Relaxed structures: LaCu2Ge2

The amount of Al in LaCu2Ge2 was varied, by putting it in place of one Ge atom in cells of 25 and 10 atoms. In each cell the atoms and the lattice relaxed.

LaCu2Ge2 (I4/mmm), relaxed in r2SCAN (VASP):
{"group": "I4/mmm", "cell": {"a": 4.216, "c": 10.162}, "sites": [["Cu", "4d", 0, 0.5, 0.25], ["Ge", "4e", 0, 0, 0.375], ["La", "2a", 0, 0, 0]]}

LaCu2Ge2 (I4/mmm), relaxed in RPBE (VASP):
{"group": "I4/mmm", "cell": {"a": 4.278, "c": 10.393}, "sites": [["Cu", "4d", 0, 0.5, 0.25], ["Ge", "4e", 0, 0, 0.3758], ["La", "2a", 0, 0, 0]]}

Al substituting for Ge in LaCu2Ge2 (I4/mmm), 25% Al, relaxed in r2SCAN (VASP):
10
Lattice="2.1202 2.1202 5.0597 -2.1202 -2.1202 5.0597 4.2452 -4.2452 0" pbc="T T T"
La 0 0 0.013
Al 2.123 -2.123 1.338
Ge 0 0 3.727
La 2.123 -2.123 5.026
Ge 0 0 6.299
Cu 2.152 -4.208 7.589
Cu 4.208 -2.152 7.589
Cu 0.037 -2.093 7.589
Cu 2.093 -0.037 7.589
Ge 2.123 -2.123 8.9

Al substituting for Ge in LaCu2Ge2 (I4/mmm), 25% Al, relaxed in PBE (GPAW):
10
Lattice="2.1334 2.1334 5.1189 -2.1334 -2.1334 5.1189 4.269 -4.269 0" pbc="T T T"
La 0 0 0.011
Al 2.135 -2.135 1.351
Ge 0 0 3.775
La 2.135 -2.135 5.079
Ge 0 0 6.36
Cu 2.163 -4.228 7.677
Cu 4.228 -2.163 7.677
Cu 0.041 -2.106 7.677
Cu 2.106 -0.041 7.677
Ge 2.135 -2.135 9.022

Al substituting for Ge in LaCu2Ge2 (I4/mmm), 25% Al, relaxed in RPBE (VASP):
10
Lattice="2.1488 2.1488 5.1801 -2.1488 -2.1488 5.1801 4.3001 -4.3001 0" pbc="T T T"
La 0 0 0.01
Al 2.15 -2.15 1.358
Ge 0 0 3.828
La 2.15 -2.15 5.14
Ge 0 0 6.437
Cu 2.174 -4.259 7.768
Cu 4.259 -2.174 7.768
Cu 0.041 -2.127 7.768
Cu 2.127 -0.041 7.768
Ge 2.15 -2.15 9.137
